Relaxed structures: MgSc5Cu6

In MgSc5Cu6, a fraction x of the Cu atoms was replaced by Ni. Every composition used one cell of 12 atoms with 6 of these sites, and the atoms and the lattice relaxed.

MgSc5Cu6 (Immm), relaxed in PBEsol:
{"group": "Immm", "cell": {"a": 4.515, "b": 6.414, "c": 13.545}, "sites": [["Cu", "4h", 0, 0.2647, 0.5], ["Cu", "8l", 0, 0.2395, 0.1703], ["Mg", "2d", 0, 0.5, 0], ["Sc", "2a", 0, 0, 0], ["Sc", "4i", 0, 0, 0.3384], ["Sc", "4j", 0, 0.5, 0.3301]]}

MgSc5Cu6 (Immm), relaxed in HSE06:
{"group": "Immm", "cell": {"a": 4.592, "b": 6.525, "c": 13.782}, "sites": [["Cu", "4h", 0, 0.2602, 0.5], ["Cu", "8l", 0, 0.2405, 0.1697], ["Mg", "2d", 0, 0.5, 0], ["Sc", "2a", 0, 0, 0], ["Sc", "4i", 0, 0, 0.3358], ["Sc", "4j", 0, 0.5, 0.3308]]}

MgSc5Cu4Ni2 (Cm), relaxed in PBEsol:
{"group": "Cm", "cell": {"a": 14.792, "b": 4.482, "c": 6.351, "beta": 115.07}, "sites": [["Cu", "2a", 0.1714, 0, 0.4159], ["Cu", "2a", 0.3285, 0.5, 0.5884], ["Cu", "2a", 0.3291, 0.5, 0.0714], ["Cu", "2a", 0.4981, 0, 0.7605], ["Mg", "2a", 0.0005, 0, 0.4986], ["Ni", "2a", 0.0003, 0.5, 0.2258], ["Ni", "2a", 0.1746, 0, 0.9366], ["Sc", "2a", 0.0021, 0, 0.0042], ["Sc", "2a", 0.1589, 0.5, 0.6615], ["Sc", "2a", 0.167, 0.5, 0.1653], ["Sc", "2a", 0.3308, 0, 0.8375], ["Sc", "2a", 0.3388, 0, 0.3346]]}

MgSc5Cu4Ni2 (Cm), relaxed in HSE06:
{"group": "Cm", "cell": {"a": 15.007, "b": 4.546, "c": 6.443, "beta": 114.94}, "sites": [["Cu", "2a", 0.171, 0, 0.4174], ["Cu", "2a", 0.3286, 0.5, 0.0716], ["Cu", "2a", 0.3288, 0.5, 0.5877], ["Cu", "2a", 0.498, 0, 0.7573], ["Mg", "2a", 0.0007, 0, 0.4986], ["Ni", "2a", 0.001, 0.5, 0.2268], ["Ni", "2a", 0.1751, 0, 0.9365], ["Sc", "2a", 0.0022, 0, 0.0056], ["Sc", "2a", 0.1605, 0.5, 0.6643], ["Sc", "2a", 0.1659, 0.5, 0.1643], ["Sc", "2a", 0.3314, 0, 0.8388], ["Sc", "2a", 0.3368, 0, 0.3311]]}

MgSc5Cu3Ni3 (Imm2), relaxed in PBEsol:
{"group": "Imm2", "cell": {"a": 4.455, "b": 13.381, "c": 6.304}, "sites": [["Cu", "2b", 0, 0.5, 0.7397], ["Cu", "4d", 0, 0.1697, 0.7554], ["Mg", "2a", 0, 0, 0.5021], ["Ni", "2b", 0, 0.5, 0.2744], ["Ni", "4d", 0, 0.1751, 0.238], ["Sc", "2a", 0, 0, 0.0027], ["Sc", "4d", 0, 0.3313, 0.4987], ["Sc", "4d", 0, 0.3389, 0.9984]]}

MgSc5Cu3Ni3 (Imm2), relaxed in HSE06:
{"group": "Imm2", "cell": {"a": 4.506, "b": 13.592, "c": 6.389}, "sites": [["Cu", "2b", 0, 0.5, 0.2575], ["Cu", "4d", 0, 0.1698, 0.2467], ["Mg", "2a", 0, 0, 0.4975], ["Ni", "2b", 0, 0.5, 0.7245], ["Ni", "4d", 0, 0.1761, 0.7611], ["Sc", "2a", 0, 0, 0.9972], ["Sc", "4d", 0, 0.3321, 0.5014], ["Sc", "4d", 0, 0.3371, 0.0024]]}

MgSc5CuNi5 (Cm), relaxed in PBEsol:
{"group": "Cm", "cell": {"a": 14.586, "b": 4.425, "c": 6.243, "beta": 115.09}, "sites": [["Cu", "2a", 0.1687, 0, 0.4132], ["Mg", "2a", 0.4991, 0.5, 0.4991], ["Ni", "2a", 0.0004, 0.5, 0.7654], ["Ni", "2a", 0.0006, 0.5, 0.2335], ["Ni", "2a", 0.1714, 0, 0.9301], ["Ni", "2a", 0.3282, 0.5, 0.5858], ["Ni", "2a", 0.3294, 0.5, 0.0725], ["Sc", "2a", 0.1606, 0.5, 0.6654], ["Sc", "2a", 0.1688, 0.5, 0.1648], ["Sc", "2a", 0.3332, 0, 0.8358], ["Sc", "2a", 0.3416, 0, 0.3406], ["Sc", "2a", 0.4981, 0.5, 0.9938]]}

MgSc5CuNi5 (Cm), relaxed in HSE06:
{"group": "Cm", "cell": {"a": 14.732, "b": 4.468, "c": 6.323, "beta": 115.12}, "sites": [["Cu", "2a", 0.1681, 0, 0.4138], ["Mg", "2a", 0.4988, 0.5, 0.4987], ["Ni", "2a", 0.0007, 0.5, 0.765], ["Ni", "2a", 0.1715, 0, 0.9296], ["Ni", "2a", 0.3291, 0.5, 0.5861], ["Ni", "2a", 0.3292, 0.5, 0.0731], ["Ni", "2a", 0.4997, 0, 0.2327], ["Sc", "2a", 0.1614, 0.5, 0.6673], ["Sc", "2a", 0.1687, 0.5, 0.1647], ["Sc", "2a", 0.3336, 0, 0.8363], ["Sc", "2a", 0.3413, 0, 0.34], ["Sc", "2a", 0.4979, 0.5, 0.9928]]}

MgSc5Ni6 (Immm), relaxed in PBEsol:
{"group": "Immm", "cell": {"a": 4.401, "b": 6.205, "c": 13.174}, "sites": [["Mg", "2d", 0, 0.5, 0], ["Ni", "4h", 0, 0.2653, 0.5], ["Ni", "8l", 0, 0.2429, 0.1705], ["Sc", "2a", 0, 0, 0], ["Sc", "4i", 0, 0, 0.3398], ["Sc", "4j", 0, 0.5, 0.3312]]}

MgSc5Ni6 (Immm), relaxed in HSE06:
{"group": "Immm", "cell": {"a": 4.444, "b": 6.268, "c": 13.295}, "sites": [["Mg", "2d", 0, 0.5, 0], ["Ni", "4h", 0, 0.2649, 0.5], ["Ni", "8l", 0, 0.2432, 0.1705], ["Sc", "2a", 0, 0, 0], ["Sc", "4i", 0, 0, 0.3395], ["Sc", "4j", 0, 0.5, 0.3314]]}
